Relaxed structures: VFeIrRh

In VFeIrRh, one Fe atom in 8 was replaced by Al, Ni or Mo. All runs used one cell of 32 atoms, in which the atoms and the lattice relaxed.

Al substituting for Fe in VFeIrRh (I-4m2), 1 in 8, spin-polarized, relaxed in PBEsol (doubtful):
{"group": "I-4m2", "cell": {"a": 7.626, "c": 14.252}, "sites": [["Al", "2b", 0, 0, 0.5], ["Fe", "2a", 0, 0, 0], ["Fe", "4f", 0, 0.5, 0], ["Fe", "8h", 0.2496, 0.2504, 0.25], ["Ir", "8i", 0, 0.2489, 0.1254], ["Ir", "8i", 0, 0.2536, 0.6242], ["Rh", "8i", 0, 0.248, 0.8746], ["Rh", "8i", 0, 0.2521, 0.3759], ["V", "2c", 0, 0.5, 0.25], ["V", "2d", 0, 0.5, 0.75], ["V", "4e", 0, 0, 0.2532], ["V", "8g", 0.2411, 0.2411, 0]]}

Al substituting for Fe in VFeIrRh (I-4m2), 1 in 8, spin-polarized, relaxed in r2SCAN (doubtful):
{"group": "I-4m2", "cell": {"a": 7.799, "c": 14.071}, "sites": [["Al", "2b", 0, 0, 0.5], ["Fe", "2a", 0, 0, 0], ["Fe", "4f", 0, 0.5, 0.0004], ["Fe", "8h", 0.2499, 0.2501, 0.75], ["Ir", "8i", 0, 0.2489, 0.126], ["Ir", "8i", 0, 0.2521, 0.6225], ["Rh", "8i", 0, 0.2487, 0.8744], ["Rh", "8i", 0, 0.2512, 0.3774], ["V", "2c", 0, 0.5, 0.25], ["V", "2d", 0, 0.5, 0.75], ["V", "4e", 0, 0, 0.2529], ["V", "8g", 0.2424, 0.2424, 0]]}

Ni substituting for Fe in VFeIrRh (I-4m2), 1 in 8, spin-polarized, relaxed in PBEsol (doubtful):
{"group": "I-4m2", "cell": {"a": 7.575, "c": 14.309}, "sites": [["Fe", "2a", 0, 0, 0], ["Fe", "4f", 0, 0.5, 0.5001], ["Fe", "8h", 0.2496, 0.2504, 0.25], ["Ir", "8i", 0, 0.2498, 0.1245], ["Ir", "8i", 0, 0.251, 0.6251], ["Ni", "2b", 0, 0, 0.5], ["Rh", "8i", 0, 0.2495, 0.8755], ["Rh", "8i", 0, 0.2504, 0.3754], ["V", "2c", 0, 0.5, 0.25], ["V", "2d", 0, 0.5, 0.75], ["V", "4e", 0, 0, 0.2499], ["V", "8g", 0.2495, 0.2495, 0.5]]}

Ni substituting for Fe in VFeIrRh (I-4m2), 1 in 8, spin-polarized, relaxed in r2SCAN (doubtful):
{"group": "I-4m2", "cell": {"a": 7.738, "c": 14.182}, "sites": [["Fe", "2a", 0, 0, 0], ["Fe", "4f", 0, 0.5, 0.5001], ["Fe", "8h", 0.2499, 0.2501, 0.25], ["Ir", "8i", 0, 0.2492, 0.6246], ["Ir", "8i", 0, 0.2501, 0.124], ["Ni", "2b", 0, 0, 0.5], ["Rh", "8i", 0, 0.2492, 0.3757], ["Rh", "8i", 0, 0.25, 0.8761], ["V", "2c", 0, 0.5, 0.25], ["V", "2d", 0, 0.5, 0.75], ["V", "4e", 0, 0, 0.2486], ["V", "8g", 0.2469, 0.2469, 0.5]]}

Mo substituting for Fe in VFeIrRh (I-4m2), 1 in 8, spin-polarized, relaxed in PBEsol (doubtful):
{"group": "I-4m2", "cell": {"a": 7.592, "c": 14.438}, "sites": [["Fe", "2a", 0, 0, 0], ["Fe", "4f", 0, 0.5, 0.0003], ["Fe", "8h", 0.2493, 0.2507, 0.75], ["Ir", "8i", 0, 0.2499, 0.1257], ["Ir", "8i", 0, 0.2515, 0.6263], ["Mo", "2b", 0, 0, 0.5], ["Rh", "8i", 0, 0.2502, 0.8749], ["Rh", "8i", 0, 0.2525, 0.3723], ["V", "2c", 0, 0.5, 0.25], ["V", "2d", 0, 0.5, 0.75], ["V", "4e", 0, 0, 0.2507], ["V", "8g", 0.246, 0.246, 0]]}

Mo substituting for Fe in VFeIrRh (I-4m2), 1 in 8, spin-polarized, relaxed in r2SCAN (doubtful):
{"group": "I-4m2", "cell": {"a": 7.753, "c": 14.313}, "sites": [["Fe", "2a", 0, 0, 0], ["Fe", "4f", 0, 0.5, 0.0003], ["Fe", "8h", 0.2488, 0.2512, 0.75], ["Ir", "8i", 0, 0.25, 0.1256], ["Ir", "8i", 0, 0.2501, 0.6256], ["Mo", "2b", 0, 0, 0.5], ["Rh", "8i", 0, 0.2508, 0.8752], ["Rh", "8i", 0, 0.2521, 0.3726], ["V", "2c", 0, 0.5, 0.25], ["V", "2d", 0, 0.5, 0.75], ["V", "4e", 0, 0, 0.2503], ["V", "8g", 0.2472, 0.2472, 0]]}
